Relaxed structures from a DFT study of interstitial Na in MoS2 (P63/mmc)

They can include metastable forms and reference structures, such as a clean host or a free molecule. Learned potentials proposed many of the starting structures, and made any amorphous part.

A periodic cell (Mo18NaS36, charge +1), relaxed in r2SCAN+rVV10:
55
Lattice="9.5196 0 0 4.7598 8.2442 0 0 0 12.4361" pbc="T T T"
S 9.521 3.668 1.649
S 7.933 6.419 1.649
S 1.635 0.949 1.706
S 4.762 0.931 1.662
S 7.888 0.949 1.707
S 3.183 3.666 1.662
S 6.34 3.666 1.66
S 4.761 6.363 1.708
S 11.109 6.418 1.65
Mo 3.189 1.845 3.232
Mo 6.328 1.845 3.232
Mo 9.518 1.843 3.225
Mo 4.759 4.562 3.233
Mo 7.931 4.582 3.205
Mo 11.104 4.581 3.205
Mo 6.353 7.326 3.225
Mo 9.517 7.33 3.205
Mo 12.681 7.325 3.226
S 1.592 0.923 4.775
S 4.762 0.911 4.779
S 7.931 0.923 4.775
S 3.166 3.674 4.78
S 6.357 3.674 4.78
S 9.521 3.675 4.762
S 4.761 6.413 4.776
S 7.94 6.413 4.762
S 11.1 6.412 4.762
S 7.922 4.571 7.65
S 11.113 4.57 7.649
S 9.517 7.333 7.65
S 3.18 1.832 7.667
S 6.339 1.832 7.668
S 9.518 1.831 7.654
S 4.759 4.569 7.668
S 6.348 7.321 7.654
S 12.687 7.321 7.655
Mo 1.598 0.92 9.203
Mo 4.762 0.914 9.224
Mo 7.926 0.919 9.204
Mo 3.175 3.663 9.224
Mo 6.348 3.663 9.225
Mo 9.52 3.683 9.197
Mo 4.761 6.401 9.205
Mo 7.951 6.399 9.197
Mo 11.089 6.399 9.197
S 9.518 1.881 10.721
S 6.391 7.296 10.723
S 12.643 7.295 10.722
S 3.17 1.826 10.779
S 6.346 1.825 10.78
S 4.758 4.576 10.78
S 7.938 4.579 10.77
S 11.096 4.578 10.768
S 9.517 7.314 10.768
Na 14.276 8.242 12.433

A periodic cell (Mo18NaS36, charge -1), relaxed in r2SCAN+rVV10:
55
Lattice="9.5196 0 0 4.7598 8.2442 0 0 0 12.4361" pbc="T T T"
Na 3.167 1.796 0.264
S 7.927 0.926 1.723
S 6.342 3.68 1.68
S 9.53 3.67 1.691
S 4.777 6.405 1.704
S 7.932 6.41 1.699
S 11.094 6.404 1.694
S 1.501 0.873 1.793
S 4.842 0.87 1.793
S 3.176 3.727 1.786
Mo 3.167 1.812 3.303
Mo 6.36 1.89 3.283
Mo 9.489 1.871 3.288
Mo 4.796 4.598 3.282
Mo 7.933 4.574 3.251
Mo 11.078 4.609 3.277
Mo 6.345 7.29 3.287
Mo 9.521 7.279 3.282
Mo 12.68 7.29 3.257
S 1.561 0.91 4.837
S 4.785 0.905 4.828
S 7.926 0.903 4.823
S 3.173 3.672 4.826
S 6.364 3.691 4.845
S 9.515 3.685 4.838
S 4.759 6.413 4.833
S 7.934 6.387 4.838
S 11.108 6.413 4.834
S 3.176 1.848 7.555
S 6.378 1.846 7.605
S 9.492 1.843 7.603
S 4.81 4.602 7.598
S 7.933 4.581 7.646
S 11.052 4.607 7.593
S 6.336 7.284 7.602
S 9.521 7.278 7.595
S 12.694 7.329 7.649
Mo 1.551 0.88 9.095
Mo 4.817 0.867 9.1
Mo 3.172 3.773 9.098
Mo 7.936 0.935 9.193
Mo 6.346 3.659 9.193
Mo 9.527 3.664 9.192
Mo 4.775 6.393 9.194
Mo 7.936 6.42 9.19
Mo 11.086 6.396 9.191
S 3.179 1.857 10.42
S 6.321 1.823 10.736
S 9.552 1.821 10.73
S 4.754 4.569 10.746
S 11.108 4.576 10.748
S 6.345 7.348 10.736
S 9.52 7.339 10.746
S 12.691 7.327 10.747
S 7.933 4.578 10.754

A periodic cell (Mo18NaS36, charge -1, atomic moments summing to 1.8 μB), relaxed in r2SCAN+rVV10:
55
Lattice="9.5196 0 0 4.7598 8.2442 0 0 0 12.4361" pbc="T T T"
Na 3.14 1.784 0.263
S 7.933 0.923 1.701
S 6.351 3.665 1.689
S 9.527 3.679 1.672
S 4.765 6.403 1.69
S 7.945 6.417 1.683
S 11.107 6.415 1.679
S 1.496 0.864 1.794
S 4.827 0.881 1.775
S 3.173 3.733 1.764
Mo 7.953 4.589 3.235
Mo 12.687 7.312 3.241
Mo 3.151 1.823 3.289
Mo 6.369 1.844 3.269
Mo 9.474 1.882 3.271
Mo 4.779 4.59 3.264
Mo 11.08 4.611 3.26
Mo 6.348 7.262 3.271
Mo 9.536 7.291 3.267
S 1.561 0.902 4.806
S 4.77 0.911 4.811
S 7.931 0.902 4.807
S 3.17 3.678 4.805
S 6.369 3.676 4.805
S 9.512 3.692 4.819
S 4.747 6.408 4.808
S 7.948 6.394 4.814
S 11.121 6.419 4.811
S 3.19 1.849 7.571
S 6.385 1.847 7.63
S 9.489 1.839 7.632
S 4.806 4.608 7.623
S 11.05 4.614 7.612
S 6.342 7.29 7.625
S 9.518 7.269 7.609
S 7.929 4.576 7.672
S 12.688 7.323 7.676
Mo 4.825 0.846 9.111
Mo 1.566 0.891 9.111
Mo 3.16 3.782 9.107
Mo 7.937 0.921 9.212
Mo 6.345 3.67 9.209
Mo 9.525 3.669 9.208
Mo 4.776 6.407 9.21
Mo 7.935 6.412 9.207
Mo 11.078 6.4 9.212
S 3.199 1.865 10.425
S 6.326 1.82 10.749
S 9.55 1.816 10.744
S 4.749 4.573 10.756
S 7.929 4.575 10.77
S 11.107 4.575 10.763
S 9.511 7.335 10.769
S 12.689 7.322 10.769
S 6.349 7.354 10.75

A periodic cell (Mo18NaS36, atomic moments summing to 0.8 μB), relaxed in r2SCAN+rVV10:
55
Lattice="9.5196 0 0 4.7598 8.2442 0 0 0 12.4361" pbc="T T T"
Na 3.165 1.795 0.267
S 7.93 0.924 1.721
S 6.348 3.673 1.699
S 9.526 3.669 1.701
S 4.769 6.407 1.713
S 7.933 6.415 1.705
S 11.097 6.406 1.705
S 1.506 0.874 1.8
S 4.835 0.875 1.797
S 3.177 3.731 1.785
Mo 3.167 1.823 3.306
Mo 6.365 1.866 3.289
Mo 9.487 1.86 3.291
Mo 4.787 4.591 3.285
Mo 7.937 4.582 3.255
Mo 11.084 4.598 3.282
Mo 6.344 7.289 3.291
Mo 9.519 7.287 3.287
Mo 12.681 7.308 3.262
S 1.567 0.91 4.837
S 4.777 0.908 4.831
S 7.928 0.903 4.831
S 3.175 3.674 4.831
S 6.367 3.684 4.837
S 9.512 3.682 4.835
S 4.751 6.413 4.832
S 7.936 6.393 4.837
S 11.112 6.412 4.833
S 3.176 1.84 7.544
S 6.383 1.847 7.604
S 9.486 1.843 7.603
S 4.801 4.605 7.601
S 7.933 4.58 7.645
S 11.062 4.605 7.597
S 6.337 7.289 7.603
S 9.522 7.284 7.599
S 12.691 7.327 7.646
Mo 1.552 0.891 9.092
Mo 4.811 0.882 9.093
Mo 3.173 3.741 9.09
Mo 7.936 0.925 9.191
Mo 6.348 3.663 9.189
Mo 9.527 3.663 9.187
Mo 4.768 6.407 9.19
Mo 7.935 6.419 9.186
Mo 11.095 6.404 9.189
S 3.179 1.847 10.427
S 6.323 1.82 10.729
S 9.547 1.819 10.726
S 4.744 4.569 10.731
S 7.934 4.579 10.748
S 11.119 4.57 10.733
S 9.518 7.346 10.733
S 12.69 7.325 10.748
S 6.346 7.352 10.727

A periodic cell (Mo38NaS76, charge +1), relaxed in r2SCAN+rVV10:
115
Lattice="-11.1062 -8.2442 0 1.5866 -13.7404 0 -3.1732 -5.4962 12.4361" pbc="T T T"
Na -0.004 -0.002 0
S -9.518 -18.329 1.61
S -6.336 -18.317 1.603
S -7.931 -15.578 1.588
S -4.751 -15.563 1.588
S -1.575 -15.562 1.611
S -9.524 -12.829 1.604
S -6.354 -12.816 1.588
S -3.177 -12.812 1.603
S -7.943 -10.067 1.61
S -4.768 -10.068 1.592
S -1.593 -10.073 1.605
S -6.343 -7.318 1.605
S -3.172 -7.324 1.589
S 0.002 -7.334 1.593
S -4.751 -4.571 1.593
S -1.581 -4.582 1.605
S -7.885 -21.038 1.678
S -0.048 -12.792 1.679
S -11.106 -10.13 1.68
Mo -4.753 -17.393 3.147
Mo -9.515 -14.663 3.148
Mo -6.346 -14.653 3.14
Mo -4.769 -11.903 3.148
Mo -3.179 -9.152 3.149
Mo -4.753 -6.406 3.15
Mo -1.587 -6.416 3.15
Mo -9.519 -20.138 3.197
Mo -6.317 -20.132 3.187
Mo -7.927 -17.402 3.154
Mo -0.009 -14.658 3.197
Mo -3.174 -14.648 3.155
Mo -11.105 -11.939 3.189
Mo -7.936 -11.908 3.155
Mo -1.616 -11.887 3.188
Mo -9.51 -9.163 3.197
Mo -6.347 -9.154 3.157
Mo -0.001 -9.159 3.157
Mo -3.17 -3.661 3.157
S -7.917 -21.056 4.744
S -9.516 -18.3 4.723
S -6.332 -18.294 4.719
S -3.171 -18.314 4.704
S -11.103 -15.572 4.704
S -7.925 -15.569 4.7
S -4.763 -15.563 4.7
S -1.602 -15.574 4.723
S -9.505 -12.845 4.72
S -6.349 -12.826 4.701
S -3.2 -12.819 4.72
S -0.016 -12.81 4.744
S -11.106 -10.091 4.744
S -7.919 -10.083 4.723
S -4.762 -10.072 4.704
S -1.598 -10.051 4.721
S -6.322 -7.325 4.721
S -3.173 -7.325 4.704
S -1.598 -4.598 4.721
S -11.095 -22.883 7.715
S -9.521 -20.156 7.732
S -6.371 -20.155 7.714
S -11.095 -17.43 7.715
S -7.931 -17.408 7.731
S -4.774 -17.398 7.712
S -1.587 -17.39 7.692
S -12.677 -14.671 7.692
S -9.493 -14.661 7.716
S -6.344 -14.654 7.735
S -3.188 -14.636 7.716
S -11.091 -11.907 7.713
S -7.931 -11.918 7.735
S -4.768 -11.912 7.735
S -1.59 -11.909 7.732
S -9.522 -9.167 7.732
S -6.361 -9.188 7.716
S -3.177 -9.181 7.713
S -4.777 -6.425 7.691
Mo -3.183 -18.318 9.238
Mo -11.077 -15.593 9.248
Mo -1.588 -15.542 9.247
Mo -12.684 -12.823 9.239
Mo -6.377 -7.349 9.248
Mo -3.175 -7.343 9.239
Mo -9.523 -23.82 9.278
Mo -11.106 -21.065 9.286
Mo -7.94 -21.075 9.286
Mo -12.692 -18.322 9.279
Mo -9.515 -18.328 9.287
Mo -6.346 -18.327 9.278
Mo -7.924 -15.578 9.288
Mo -4.758 -15.573 9.28
Mo -9.519 -12.833 9.281
Mo -6.347 -12.828 9.296
Mo -3.178 -12.818 9.288
Mo -7.94 -10.088 9.288
Mo -4.766 -10.079 9.281
S -11.112 -22.899 10.83
S -7.942 -22.909 10.843
S -9.52 -20.156 10.847
S -6.35 -20.163 10.83
S -12.694 -20.147 10.843
S -11.1 -17.407 10.831
S -7.925 -17.413 10.843
S -4.75 -17.414 10.825
S -1.587 -17.352 10.756
S -12.646 -14.688 10.757
S -9.516 -14.669 10.832
S -6.339 -14.664 10.848
S -3.169 -14.652 10.832
S -11.118 -11.919 10.825
S -7.942 -11.918 10.848
S -4.762 -11.903 10.848
S -6.357 -9.164 10.832
S -3.175 -9.152 10.826
S -4.809 -6.444 10.757

A periodic cell (Mo18NaS36, charge +1), relaxed in HSE06:
55
Lattice="9.5196 0 0 4.7598 8.2442 0 0 0 12.4361" pbc="T T T"
S 1.634 0.948 1.725
S 4.761 0.929 1.681
S 7.887 0.947 1.726
S 3.181 3.665 1.681
S 6.339 3.664 1.679
S 9.52 3.667 1.668
S 4.76 6.362 1.727
S 7.931 6.417 1.668
S 11.108 6.417 1.669
Mo 3.189 1.844 3.232
Mo 6.328 1.845 3.232
Mo 9.518 1.843 3.225
Mo 4.759 4.562 3.233
Mo 7.931 4.581 3.205
Mo 11.104 4.581 3.205
Mo 6.353 7.326 3.225
Mo 9.517 7.33 3.205
Mo 12.681 7.325 3.226
S 9.519 3.674 4.743
S 7.939 6.412 4.743
S 11.098 6.411 4.743
S 1.591 0.922 4.755
S 4.76 0.91 4.761
S 7.93 0.921 4.756
S 3.164 3.673 4.761
S 6.355 3.672 4.761
S 4.76 6.412 4.757
S 3.181 1.833 7.686
S 6.34 1.833 7.687
S 9.519 1.832 7.673
S 4.76 4.57 7.687
S 7.924 4.572 7.669
S 11.114 4.571 7.668
S 6.349 7.322 7.673
S 9.518 7.335 7.669
S 12.688 7.322 7.674
Mo 1.598 0.92 9.203
Mo 4.762 0.914 9.224
Mo 7.926 0.919 9.204
Mo 3.175 3.663 9.224
Mo 6.348 3.663 9.225
Mo 9.52 3.683 9.197
Mo 4.761 6.401 9.205
Mo 7.951 6.399 9.197
Mo 11.089 6.399 9.197
S 9.52 1.882 10.703
S 11.097 4.579 10.749
S 6.393 7.298 10.704
S 9.518 7.315 10.749
S 12.644 7.296 10.703
S 3.171 1.827 10.76
S 6.348 1.827 10.761
S 4.759 4.578 10.761
S 7.94 4.58 10.751
Na 14.276 8.242 12.433

A periodic cell (Mo18NaS36, net moment 1 μB), relaxed in HSE06:
55
Lattice="9.5196 0 0 4.7598 8.2442 0 0 0 12.4361" pbc="T T T"
Na 14.278 8.243 0.003
S 1.633 0.947 1.738
S 4.76 0.928 1.701
S 7.89 0.944 1.741
S 3.183 3.665 1.699
S 6.344 3.668 1.693
S 9.519 3.669 1.689
S 4.757 6.366 1.742
S 7.93 6.417 1.687
S 11.108 6.417 1.686
Mo 3.189 1.847 3.243
Mo 9.518 1.844 3.235
Mo 6.322 1.853 3.243
Mo 4.764 4.557 3.243
Mo 7.929 4.584 3.218
Mo 11.106 4.581 3.218
Mo 6.351 7.322 3.237
Mo 9.515 7.322 3.218
Mo 12.674 7.318 3.237
S 9.519 3.676 4.747
S 1.593 0.924 4.763
S 4.759 0.909 4.764
S 7.93 0.921 4.758
S 3.167 3.674 4.767
S 6.359 3.676 4.771
S 4.758 6.411 4.759
S 7.939 6.412 4.75
S 11.098 6.411 4.753
S 3.183 1.834 7.676
S 6.338 1.831 7.675
S 9.519 1.831 7.665
S 4.759 4.57 7.679
S 7.923 4.571 7.662
S 11.11 4.569 7.657
S 6.349 7.322 7.665
S 9.52 7.335 7.663
S 12.689 7.322 7.667
Mo 1.602 0.927 9.191
Mo 4.764 0.919 9.211
Mo 7.925 0.924 9.193
Mo 3.169 3.666 9.211
Mo 6.35 3.658 9.211
Mo 9.519 3.679 9.187
Mo 4.763 6.402 9.193
Mo 7.954 6.399 9.188
Mo 11.094 6.395 9.187
S 3.173 1.828 10.743
S 6.346 1.825 10.746
S 9.52 1.875 10.693
S 4.759 4.577 10.741
S 7.938 4.578 10.733
S 11.094 4.578 10.736
S 6.387 7.301 10.693
S 9.52 7.316 10.731
S 12.65 7.299 10.692

A periodic cell (Mo18NaS36, charge -1), relaxed in HSE06:
55
Lattice="9.5196 0 0 4.7598 8.2442 0 0 0 12.4361" pbc="T T T"
Na 3.13 1.776 0.263
S 7.93 0.923 1.738
S 6.357 3.668 1.721
S 9.524 3.686 1.711
S 4.763 6.4 1.733
S 7.949 6.413 1.717
S 11.105 6.413 1.722
S 1.495 0.866 1.826
S 4.822 0.884 1.799
S 3.172 3.723 1.792
Mo 7.945 4.588 3.245
Mo 3.163 1.823 3.292
Mo 6.362 1.853 3.278
Mo 9.466 1.896 3.282
Mo 4.783 4.575 3.273
Mo 11.08 4.601 3.27
Mo 6.36 7.251 3.281
Mo 9.526 7.295 3.275
Mo 12.682 7.311 3.253
S 1.558 0.902 4.788
S 4.769 0.911 4.797
S 7.927 0.902 4.792
S 3.169 3.673 4.792
S 6.375 3.68 4.796
S 9.509 3.701 4.806
S 4.744 6.403 4.793
S 7.952 6.389 4.802
S 11.119 6.417 4.795
S 9.489 1.84 7.644
S 3.206 1.851 7.596
S 6.388 1.852 7.65
S 4.806 4.613 7.646
S 11.041 4.617 7.62
S 6.344 7.298 7.645
S 9.519 7.253 7.616
S 7.93 4.578 7.678
S 12.679 7.322 7.686
Mo 4.837 0.816 9.105
Mo 1.57 0.91 9.108
Mo 3.136 3.787 9.101
Mo 7.94 0.914 9.201
Mo 6.36 3.678 9.198
Mo 9.521 3.67 9.196
Mo 4.766 6.424 9.199
Mo 7.941 6.41 9.196
Mo 11.082 6.4 9.201
S 3.221 1.868 10.417
S 6.33 1.823 10.71
S 9.55 1.816 10.709
S 4.749 4.577 10.708
S 7.931 4.576 10.736
S 11.102 4.577 10.729
S 9.513 7.322 10.736
S 12.682 7.321 10.733
S 6.353 7.361 10.706

A periodic cell (Mo18NaS36, net moment 1 μB), relaxed in HSE06:
55
Lattice="9.5196 0 0 4.7598 8.2442 0 0 0 12.4361" pbc="T T T"
Na 3.164 1.789 0.288
S 6.355 3.676 1.726
S 9.521 3.672 1.732
S 4.763 6.405 1.75
S 7.934 6.415 1.734
S 11.101 6.405 1.74
S 1.507 0.873 1.832
S 4.833 0.876 1.828
S 7.929 0.923 1.754
S 3.175 3.729 1.813
Mo 3.167 1.825 3.308
Mo 6.367 1.876 3.294
Mo 9.478 1.871 3.296
Mo 4.792 4.58 3.289
Mo 7.937 4.587 3.261
Mo 11.073 4.593 3.288
Mo 6.346 7.27 3.296
Mo 9.515 7.275 3.292
Mo 12.678 7.309 3.269
S 1.565 0.907 4.806
S 4.777 0.907 4.804
S 7.927 0.902 4.805
S 3.174 3.676 4.804
S 6.373 3.689 4.82
S 9.505 3.686 4.815
S 4.745 6.409 4.805
S 7.937 6.392 4.816
S 11.115 6.41 4.809
S 3.176 1.833 7.557
S 6.387 1.847 7.62
S 9.484 1.841 7.62
S 4.797 4.608 7.62
S 11.071 4.606 7.618
S 6.338 7.293 7.621
S 9.525 7.29 7.62
S 7.935 4.582 7.665
S 12.692 7.327 7.664
Mo 1.556 0.902 9.091
Mo 4.804 0.9 9.089
Mo 3.177 3.714 9.086
Mo 7.938 0.923 9.185
Mo 6.346 3.663 9.182
Mo 9.531 3.662 9.179
Mo 4.77 6.415 9.184
Mo 7.937 6.425 9.179
Mo 11.099 6.411 9.183
S 3.178 1.841 10.438
S 6.326 1.818 10.7
S 9.544 1.818 10.7
S 4.738 4.569 10.697
S 7.935 4.58 10.714
S 11.127 4.569 10.697
S 12.69 7.325 10.719
S 6.347 7.355 10.698
S 9.52 7.352 10.698

A periodic cell (Mo18NaS36, charge +1), relaxed in DD-RSH-CAM:
55
Lattice="9.5196 0 0 4.7598 8.2442 0 0 0 12.4361" pbc="T T T"
S 1.634 0.948 1.726
S 4.761 0.93 1.681
S 7.887 0.948 1.726
S 3.182 3.665 1.681
S 6.339 3.664 1.679
S 9.52 3.667 1.669
S 4.76 6.362 1.727
S 7.931 6.418 1.669
S 11.108 6.417 1.67
Mo 3.189 1.844 3.232
Mo 6.328 1.845 3.232
Mo 9.518 1.843 3.225
Mo 4.759 4.561 3.233
Mo 7.93 4.581 3.205
Mo 11.104 4.581 3.205
Mo 6.353 7.326 3.225
Mo 9.517 7.33 3.205
Mo 12.681 7.324 3.226
S 9.519 3.675 4.742
S 7.939 6.412 4.742
S 11.098 6.411 4.743
S 1.591 0.922 4.755
S 4.76 0.91 4.76
S 7.93 0.922 4.756
S 3.165 3.673 4.761
S 6.356 3.673 4.761
S 4.76 6.412 4.756
S 3.181 1.833 7.686
S 6.34 1.833 7.687
S 9.519 1.832 7.673
S 4.76 4.57 7.687
S 7.923 4.572 7.669
S 11.114 4.571 7.669
S 6.349 7.322 7.673
S 9.518 7.334 7.669
S 12.688 7.322 7.674
Mo 1.598 0.92 9.203
Mo 4.762 0.914 9.224
Mo 7.926 0.919 9.204
Mo 3.175 3.663 9.224
Mo 6.349 3.663 9.225
Mo 9.52 3.683 9.197
Mo 4.761 6.402 9.205
Mo 7.951 6.399 9.197
Mo 11.089 6.4 9.197
S 9.52 1.882 10.702
S 11.097 4.579 10.749
S 6.392 7.298 10.703
S 9.518 7.315 10.748
S 12.644 7.296 10.702
S 3.171 1.827 10.76
S 6.348 1.827 10.761
S 4.759 4.577 10.761
S 7.94 4.58 10.751
Na 14.276 8.242 12.433

A periodic cell (Mo18NaS36, net moment 1 μB), relaxed in DD-RSH-CAM:
55
Lattice="9.5196 0 0 4.7598 8.2442 0 0 0 12.4361" pbc="T T T"
S 1.633 0.947 1.738
S 4.761 0.929 1.7
S 7.891 0.943 1.74
S 3.183 3.666 1.696
S 6.344 3.669 1.692
S 9.519 3.668 1.689
S 4.757 6.367 1.741
S 7.929 6.417 1.687
S 11.107 6.415 1.688
Mo 9.519 1.844 3.236
Mo 3.19 1.85 3.243
Mo 6.326 1.855 3.243
Mo 4.763 4.557 3.242
Mo 7.929 4.583 3.218
Mo 11.105 4.576 3.218
Mo 6.349 7.323 3.236
Mo 9.512 7.323 3.217
Mo 12.673 7.317 3.238
S 9.519 3.675 4.749
S 1.593 0.925 4.764
S 4.761 0.909 4.766
S 7.93 0.921 4.761
S 3.168 3.675 4.77
S 6.359 3.677 4.771
S 4.758 6.412 4.762
S 7.938 6.412 4.751
S 11.097 6.41 4.752
S 3.182 1.835 7.677
S 6.341 1.832 7.678
S 9.52 1.833 7.668
S 4.76 4.569 7.68
S 7.92 4.568 7.659
S 11.111 4.569 7.659
S 6.348 7.323 7.669
S 9.518 7.335 7.664
S 12.686 7.319 7.666
Mo 1.605 0.928 9.191
Mo 4.766 0.921 9.212
Mo 7.929 0.922 9.193
Mo 3.173 3.668 9.211
Mo 6.35 3.661 9.212
Mo 9.516 3.687 9.188
Mo 4.76 6.401 9.194
Mo 7.953 6.39 9.187
Mo 11.088 6.394 9.187
S 3.172 1.829 10.741
S 6.349 1.827 10.743
S 9.522 1.877 10.689
S 4.76 4.577 10.741
S 7.935 4.576 10.738
S 11.096 4.578 10.734
S 6.387 7.302 10.69
S 9.518 7.315 10.729
S 12.646 7.298 10.692
Na 9.518 -0.001 12.433

A periodic cell (Mo18NaS36, charge -1), relaxed in DD-RSH-CAM:
55
Lattice="9.5196 0 0 4.7598 8.2442 0 0 0 12.4361" pbc="T T T"
Na 3.129 1.775 0.264
S 7.929 0.923 1.738
S 6.357 3.668 1.721
S 9.524 3.687 1.71
S 4.763 6.4 1.734
S 7.95 6.412 1.717
S 11.106 6.414 1.722
S 1.494 0.866 1.826
S 4.821 0.884 1.8
S 3.172 3.722 1.792
Mo 7.944 4.587 3.245
Mo 3.162 1.822 3.292
Mo 6.361 1.852 3.278
Mo 9.466 1.898 3.281
Mo 4.782 4.575 3.273
Mo 11.081 4.601 3.27
Mo 6.363 7.25 3.281
Mo 9.527 7.295 3.274
Mo 12.682 7.313 3.252
S 1.557 0.902 4.788
S 4.769 0.911 4.797
S 7.926 0.903 4.792
S 3.169 3.672 4.792
S 6.374 3.68 4.796
S 9.509 3.703 4.806
S 4.744 6.404 4.792
S 7.954 6.388 4.803
S 11.12 6.417 4.796
S 9.489 1.84 7.644
S 3.206 1.85 7.594
S 6.389 1.851 7.649
S 4.805 4.612 7.647
S 11.041 4.618 7.62
S 6.344 7.298 7.645
S 9.519 7.253 7.617
S 7.929 4.577 7.678
S 12.68 7.322 7.686
Mo 4.836 0.816 9.105
Mo 1.571 0.911 9.108
Mo 3.134 3.786 9.1
Mo 7.941 0.915 9.201
Mo 6.36 3.677 9.199
Mo 9.521 3.67 9.196
Mo 4.766 6.424 9.199
Mo 7.941 6.41 9.196
Mo 11.083 6.401 9.201
S 3.221 1.867 10.417
S 6.331 1.822 10.71
S 9.55 1.816 10.708
S 4.749 4.577 10.708
S 7.93 4.576 10.736
S 11.101 4.578 10.728
S 9.513 7.322 10.735
S 12.682 7.321 10.733
S 6.353 7.361 10.705

A periodic cell (Mo18NaS36, net moment 1 μB), relaxed in DD-RSH-CAM:
55
Lattice="9.5196 0 0 4.7598 8.2442 0 0 0 12.4361" pbc="T T T"
Na 3.163 1.789 0.286
S 6.354 3.676 1.726
S 9.521 3.673 1.731
S 7.934 6.415 1.734
S 11.101 6.406 1.74
S 1.507 0.873 1.831
S 4.833 0.876 1.827
S 7.93 0.924 1.753
S 3.175 3.728 1.812
S 4.764 6.405 1.75
Mo 3.167 1.825 3.308
Mo 6.366 1.875 3.293
Mo 9.479 1.871 3.296
Mo 4.791 4.58 3.289
Mo 7.937 4.586 3.26
Mo 11.074 4.593 3.287
Mo 6.347 7.271 3.296
Mo 9.515 7.277 3.292
Mo 12.678 7.31 3.268
S 1.565 0.907 4.807
S 4.777 0.907 4.805
S 7.927 0.902 4.806
S 3.174 3.675 4.805
S 6.372 3.689 4.82
S 9.506 3.686 4.815
S 4.745 6.409 4.805
S 7.938 6.392 4.816
S 11.115 6.411 4.809
S 3.176 1.834 7.557
S 6.387 1.847 7.621
S 9.485 1.841 7.62
S 4.798 4.607 7.62
S 11.069 4.606 7.618
S 6.338 7.293 7.622
S 9.524 7.289 7.619
S 7.935 4.582 7.666
S 12.691 7.327 7.665
Mo 1.557 0.902 9.091
Mo 4.806 0.897 9.09
Mo 3.176 3.717 9.086
Mo 7.938 0.922 9.185
Mo 6.347 3.664 9.183
Mo 9.531 3.662 9.18
Mo 4.769 6.415 9.184
Mo 7.937 6.424 9.179
Mo 11.098 6.41 9.183
S 3.179 1.842 10.436
S 6.326 1.818 10.7
S 9.544 1.818 10.699
S 4.739 4.569 10.697
S 7.935 4.58 10.714
S 11.126 4.57 10.697
S 12.69 7.324 10.719
S 6.347 7.355 10.697
S 9.52 7.351 10.699
